CoRuNiGa3 (I4/mmm)

This crystal was built from Co2NiGa3 (P4/mmm) by replacing 50% of the Co by Ru in an ordered pattern.

The geometry is from PBEsol (VASP, 450 eV cutoff) under symmetry constraints. Single-point runs followed with r2SCAN (VASP). Values from the machine-learned potential PET-OMat-S follow a separate relaxation.

Computing times, on virtual CPUs of a shared AMD EPYC server
Method | k-points | One run
PBEsol (VASP) | 8×8×8 | 2.4 min on 4 CPUs
r2SCAN (VASP) | 8×8×8 | 5 min on 4 CPUs
TM (VASP) | 8×8×8 | 9.4 min on 4 CPUs
PET-OMat-S | n/a | under 1 s on 1 CPU
One run is the wall time to compute the 12-atom cell from scratch, at fixed geometry with those k-points, plus any analysis of its bands, orbitals and charges, which differs between methods.

The properties listed below are for a state with no moment on Co or Ni. The density of states is a broadened average over interpolated bands, and can be 20% or more from the value at the Fermi level itself.

data_CoRuNiGa3
_symmetry_space_group_name_H-M 'I4/mmm'
_symmetry_Int_Tables_number 139
_cell_length_a 4.148
_cell_length_b 4.148
_cell_length_c 17.142
_cell_angle_alpha 90
_cell_angle_beta 90
_cell_angle_gamma 90
loop_
_atom_site_label
_atom_site_fract_x
_atom_site_fract_y
_atom_site_fract_z
Ru1 0 0 0.1642
Co1 0 0 0.3355
Ni1 0 0 0
Ni2 0 0 0.5
Ga1 0 0.5 0.25
Ga2 0 0.5 0.0815

Formation energy (eV/atom): PBEsol gives −0.365, PET-OMat-S gives −0.304
Volume per atom (Å³): PBEsol gives 12.29, PET-OMat-S gives 12.81
Bulk modulus (GPa): PET-OMat-S gives 171
Density of states within 0.4 eV of E_F (states/eV per atom): PBEsol gives 0.38, r2SCAN gives 0.32

It has no band gap in PBEsol, and the states at the Fermi level are mainly Co d, Ni d and Ru d.

At 0 K, PET-OMat-S finds no imaginary vibration in a supercell of 48 atoms. Its PBEsol energy of mixing from Co2NiGa3 and Ru2NiGa3 in the P4/mmm structure is −3 meV/atom.